Relaxed structures: In2SnSe

In In2SnSe, every Se atom was replaced by S or Te. Each began in the structure of In2SnSe, and the atoms and the lattice relaxed within its symmetry.

In2SnSe (I-42d), relaxed in PBEsol (our DFT code):
{"group": "I-42d", "cell": {"a": 6.349, "c": 12.927}, "sites": [["In", "8d", 0.2463, 0.75, 0.625], ["Se", "4b", 0, 0, 0.5], ["Sn", "4a", 0, 0, 0]]}

In2SnSe (I-42d), relaxed in N12 (VASP):
{"group": "I-42d", "cell": {"a": 6.389, "c": 13.003}, "sites": [["In", "8d", 0.2462, 0.75, 0.625], ["Se", "4b", 0, 0, 0.5], ["Sn", "4a", 0, 0, 0]]}

In2SnSe (I-42d), relaxed in r2SCAN+D3(BJ) (our DFT code):
{"group": "I-42d", "cell": {"a": 6.342, "c": 12.969}, "sites": [["In", "8d", 0.2476, 0.75, 0.625], ["Se", "4b", 0, 0, 0.5], ["Sn", "4a", 0, 0, 0]]}

In2SnS (I-42d), relaxed in N12 (VASP):
{"group": "I-42d", "cell": {"a": 6.235, "c": 12.728}, "sites": [["In", "8d", 0.2311, 0.75, 0.625], ["S", "4b", 0, 0, 0.5], ["Sn", "4a", 0, 0, 0]]}

In2SnS (I-42d), relaxed in r2SCAN+D3(BJ) (our DFT code):
{"group": "I-42d", "cell": {"a": 6.198, "c": 12.73}, "sites": [["In", "8d", 0.2332, 0.75, 0.625], ["S", "4b", 0, 0, 0.5], ["Sn", "4a", 0, 0, 0]]}

In2SnTe (I-42d), relaxed in N12 (VASP):
{"group": "I-42d", "cell": {"a": 6.609, "c": 13.382}, "sites": [["In", "8d", 0.2319, 0.75, 0.125], ["Sn", "4a", 0, 0, 0], ["Te", "4b", 0, 0, 0.5]]}

In2SnTe (I-42d), relaxed in r2SCAN+D3(BJ) (our DFT code):
{"group": "I-42d", "cell": {"a": 6.57, "c": 13.325}, "sites": [["In", "8d", 0.2297, 0.75, 0.125], ["Sn", "4a", 0, 0, 0], ["Te", "4b", 0, 0, 0.5]]}

In2SnS (I-42d), held on the lattice of In2SnSe, relaxed in r2SCAN (our DFT code):
{"group": "I-42d", "cell": {"a": 6.377, "c": 13.031}, "sites": [["In", "8d", 0.2351, 0.75, 0.625], ["S", "4b", 0, 0, 0.5], ["Sn", "4a", 0, 0, 0]]}

In2SnS (I-42d), held on the lattice of In2SnSe, relaxed in PBEsol (our DFT code):
{"group": "I-42d", "cell": {"a": 6.349, "c": 12.928}, "sites": [["In", "8d", 0.2329, 0.75, 0.625], ["S", "4b", 0, 0, 0.5], ["Sn", "4a", 0, 0, 0]]}

In2SnS (I-42d), held on the lattice of In2SnSe, relaxed in N12 (VASP):
{"group": "I-42d", "cell": {"a": 6.388, "c": 13.004}, "sites": [["In", "8d", 0.2325, 0.75, 0.625], ["S", "4b", 0, 0, 0.5], ["Sn", "4a", 0, 0, 0]]}

In2SnS (I-42d), held on the lattice of In2SnSe, relaxed in r2SCAN+D3(BJ) (our DFT code):
{"group": "I-42d", "cell": {"a": 6.343, "c": 12.965}, "sites": [["In", "8d", 0.2348, 0.75, 0.625], ["S", "4b", 0, 0, 0.5], ["Sn", "4a", 0, 0, 0]]}
